Relaxed structures: Cs2AuH

In Cs2AuH, every Cs atom was replaced by K or Rb. Each began in the structure of Cs2AuH, and the atoms and the lattice relaxed within its symmetry.

Cs2AuH (R-3m), relaxed in PBEsol (Quantum ESPRESSO):
{"group": "R-3m", "cell": {"a": 4.652, "c": 23.762}, "sites": [["Au", "3a", 0, 0, 0], ["Cs", "6c", 0, 0, 0.2389], ["H", "3b", 0, 0, 0.5]]}

Cs2AuH (R-3m), relaxed in r2SCAN (VASP):
{"group": "R-3m", "cell": {"a": 4.784, "c": 24.171}, "sites": [["Au", "3a", 0, 0, 0], ["Cs", "6c", 0, 0, 0.2387], ["H", "3b", 0, 0, 0.5]]}

Cs2AuH (R-3m), relaxed in MS1 (VASP):
{"group": "R-3m", "cell": {"a": 4.874, "c": 24.589}, "sites": [["Au", "3a", 0, 0, 0], ["Cs", "6c", 0, 0, 0.2392], ["H", "3b", 0, 0, 0.5]]}

Cs2AuH (R-3m), relaxed in WC (SIESTA):
{"group": "R-3m", "cell": {"a": 4.559, "c": 24.111}, "sites": [["Au", "3a", 0, 0, 0], ["Cs", "6c", 0, 0, 0.2391], ["H", "3b", 0, 0, 0.5]]}

K2AuH (R-3m), relaxed in PBEsol (Quantum ESPRESSO):
{"group": "R-3m", "cell": {"a": 4.168, "c": 22.276}, "sites": [["Au", "3a", 0, 0, 0], ["H", "3b", 0, 0, 0.5], ["K", "6c", 0, 0, 0.2368]]}

K2AuH (R-3m), relaxed in r2SCAN (VASP):
{"group": "R-3m", "cell": {"a": 4.272, "c": 22.325}, "sites": [["Au", "3a", 0, 0, 0], ["H", "3b", 0, 0, 0.5], ["K", "6c", 0, 0, 0.2372]]}

K2AuH (R-3m), relaxed in MS1 (VASP):
{"group": "R-3m", "cell": {"a": 4.345, "c": 22.681}, "sites": [["Au", "3a", 0, 0, 0], ["H", "3b", 0, 0, 0.5], ["K", "6c", 0, 0, 0.2371]]}

K2AuH (R-3m), relaxed in WC (SIESTA):
{"group": "R-3m", "cell": {"a": 4.142, "c": 22.564}, "sites": [["Au", "3a", 0, 0, 0], ["H", "3b", 0, 0, 0.5], ["K", "6c", 0, 0, 0.2364]]}

Rb2AuH (R-3m), relaxed in PBEsol (Quantum ESPRESSO):
{"group": "R-3m", "cell": {"a": 4.434, "c": 23.054}, "sites": [["Au", "3a", 0, 0, 0], ["H", "3b", 0, 0, 0.5], ["Rb", "6c", 0, 0, 0.2382]]}

Rb2AuH (R-3m), relaxed in r2SCAN (VASP):
{"group": "R-3m", "cell": {"a": 4.524, "c": 23.195}, "sites": [["Au", "3a", 0, 0, 0], ["H", "3b", 0, 0, 0.5], ["Rb", "6c", 0, 0, 0.2382]]}

Rb2AuH (R-3m), relaxed in MS1 (VASP):
{"group": "R-3m", "cell": {"a": 4.607, "c": 23.592}, "sites": [["Au", "3a", 0, 0, 0], ["H", "3b", 0, 0, 0.5], ["Rb", "6c", 0, 0, 0.2382]]}

Rb2AuH (R-3m), relaxed in WC (SIESTA):
{"group": "R-3m", "cell": {"a": 4.364, "c": 23.347}, "sites": [["Au", "3a", 0, 0, 0], ["H", "3b", 0, 0, 0.5], ["Rb", "6c", 0, 0, 0.2379]]}

Rb2AuH (R-3m), held on the lattice of Cs2AuH, relaxed in HSE06 (VASP):
{"group": "R-3m", "cell": {"a": 4.854, "c": 24.538}, "sites": [["Au", "3a", 0, 0, 0], ["H", "3b", 0, 0, 0.5], ["Rb", "6c", 0, 0, 0.24]]}

Rb2AuH (R-3m), held on the lattice of Cs2AuH, relaxed in PBEsol (Quantum ESPRESSO):
{"group": "R-3m", "cell": {"a": 4.652, "c": 23.762}, "sites": [["Au", "3a", 0, 0, 0], ["H", "3b", 0, 0, 0.5], ["Rb", "6c", 0, 0, 0.2403]]}

Rb2AuH (R-3m), held on the lattice of Cs2AuH, relaxed in r2SCAN (VASP):
{"group": "R-3m", "cell": {"a": 4.784, "c": 24.171}, "sites": [["Au", "3a", 0, 0, 0], ["H", "3b", 0, 0, 0.5], ["Rb", "6c", 0, 0, 0.241]]}

Rb2AuH (R-3m), held on the lattice of Cs2AuH, relaxed in MS1 (VASP):
{"group": "R-3m", "cell": {"a": 4.874, "c": 24.588}, "sites": [["Au", "3a", 0, 0, 0], ["H", "3b", 0, 0, 0.5], ["Rb", "6c", 0, 0, 0.2407]]}

Rb2AuH (R-3m), held on the lattice of Cs2AuH, relaxed in WC (SIESTA):
{"group": "R-3m", "cell": {"a": 4.559, "c": 24.109}, "sites": [["Au", "3a", 0, 0, 0], ["H", "3b", 0, 0, 0.5], ["Rb", "6c", 0, 0, 0.2405]]}
